Computed properties of W6IrPt (P4/mmm)

This crystal was modelled from W6RuPt (P4/mmm; itself made from Mo3Pt by substitution) by replacing Ru by Ir.

Quantum ESPRESSO relaxed the cell in PBEsol, with GBRV 1.5 ultrasoft PBEsol pseudopotentials, cutoffs of 50 Ry for the orbitals and 400 Ry for the density, and Gaussian smearing of 0.1 eV. A copy was also relaxed with the machine-learned potential MACE-MPA-0 and BLYP (VASP).

Computing times, on virtual CPUs of a shared server
Method | k-points | One run
PBEsol (Quantum ESPRESSO) | 10×10×5 | 1.9 min on 8 CPUs
BLYP (VASP) | 10×10×5 | not given
r2SCAN (VASP) | 10×10×5 | not given
MACE-MPA-0 | n/a | under 1 s on 1 CPU
One run is the wall time to compute the 8-atom cell from scratch, at fixed geometry with those k-points, plus any analysis of its bands, orbitals and charges, which differs between methods.

The density of states is a broadened average over interpolated bands, and can be 20% or more from the value at the Fermi level itself.

Method | Formation energy (eV/atom) | Volume per atom (Å³) | Bulk modulus (GPa) | Density of states at E_F (states/eV per atom)
PBEsol | 0.015 | 15.33 | n/a | 0.84
MACE-MPA-0 | 0.019 | 15.61 | 286 | n/a
BLYP | 0.015 | 16.40 | n/a | 0.93

It has no band gap in PBEsol, and the states at the Fermi level are mainly W d.

At 0 K, MACE-MPA-0 finds a vibration that is very soft or unstable.

The crystal is tetragonal (P4/mmm). Its primitive cell in fractional coordinates:
a, b, c = 3.943, 3.943, 7.885 Å; α, β, γ = 90°, 90°, 90°
Ir 0 0 0
W 0.5 0.5 0
W 0 0.5 0.2486
W 0.5 0 0.2486
W 0.5 0.5 0.5
W 0 0.5 0.7514
W 0.5 0 0.7514
Pt 0 0 0.5